Relaxed structures: Ag3Sn

Films of Ag3Sn with (100) faces were cut to different thicknesses. Each has the bulk's composition, and bare surfaces. The in-plane lattice was held at the bulk's, and all atoms relaxed.

The (100) surface of Ag3Sn (Pmmn), 4.9 Å film, relaxed in PBE (VASP):
8
Lattice="6.0893 0 0 0 5.2199 0 0 0 15.4415" pbc="T T F"
Sn 3.045 1.644 6.493
Ag 0 1.712 6.53
Ag 1.5 4.307 6.495
Ag 4.589 4.307 6.495
Ag 1.545 0.913 8.946
Ag 4.545 0.913 8.946
Ag 3.045 3.508 8.911
Sn 0 3.576 8.948

The (100) surface of Ag3Sn (Pmmn), 7.3 Å film, relaxed in PBE (VASP):
12
Lattice="6.0893 0 0 0 5.2199 0 0 0 17.883" pbc="T T F"
Sn 3.045 1.746 6.376
Ag 0 1.705 6.541
Ag 1.538 4.357 6.508
Ag 4.552 4.357 6.508
Ag 1.588 0.871 8.942
Ag 4.501 0.871 8.942
Ag 3.045 3.439 8.942
Sn 0 3.536 8.942
Ag 0 1.705 11.342
Ag 1.538 4.357 11.375
Ag 4.552 4.357 11.375
Sn 3.045 1.746 11.507

The (100) surface of Ag3Sn (Pmmn), 9.8 Å film, relaxed in PBE (VASP):
16
Lattice="6.0893 0 0 0 5.2199 0 0 0 20.3245" pbc="T T F"
Ag 0 1.676 6.503
Sn 3.045 1.717 6.46
Ag 1.527 4.346 6.5
Ag 4.562 4.346 6.5
Sn 0 3.49 8.864
Ag 1.565 0.867 8.966
Ag 4.524 0.867 8.966
Ag 3.045 3.472 8.965
Ag 0 1.748 11.36
Ag 1.479 4.353 11.358
Ag 4.61 4.353 11.358
Sn 3.045 1.729 11.46
Ag 1.518 0.874 13.824
Ag 4.572 0.874 13.824
Ag 3.045 3.544 13.822
Sn 0 3.503 13.864

The (100) surface of Ag3Sn (Pmmn), 12.2 Å film, relaxed in PBE (VASP):
20
Lattice="6.0893 0 0 0 5.2199 0 0 0 22.7661" pbc="T T F"
Sn 3.045 1.735 6.39
Ag 0 1.702 6.485
Ag 1.531 4.353 6.489
Ag 4.558 4.353 6.489
Ag 1.557 0.872 8.926
Ag 4.532 0.872 8.926
Sn 0 3.503 8.926
Ag 3.045 3.489 8.93
Ag 0 1.692 11.383
Sn 3.045 1.748 11.383
Ag 1.524 4.364 11.383
Ag 4.565 4.364 11.383
Ag 1.557 0.872 13.84
Ag 4.532 0.872 13.84
Sn 0 3.503 13.84
Ag 3.045 3.489 13.837
Ag 0 1.702 16.281
Ag 1.531 4.353 16.277
Ag 4.558 4.353 16.277
Sn 3.045 1.735 16.376
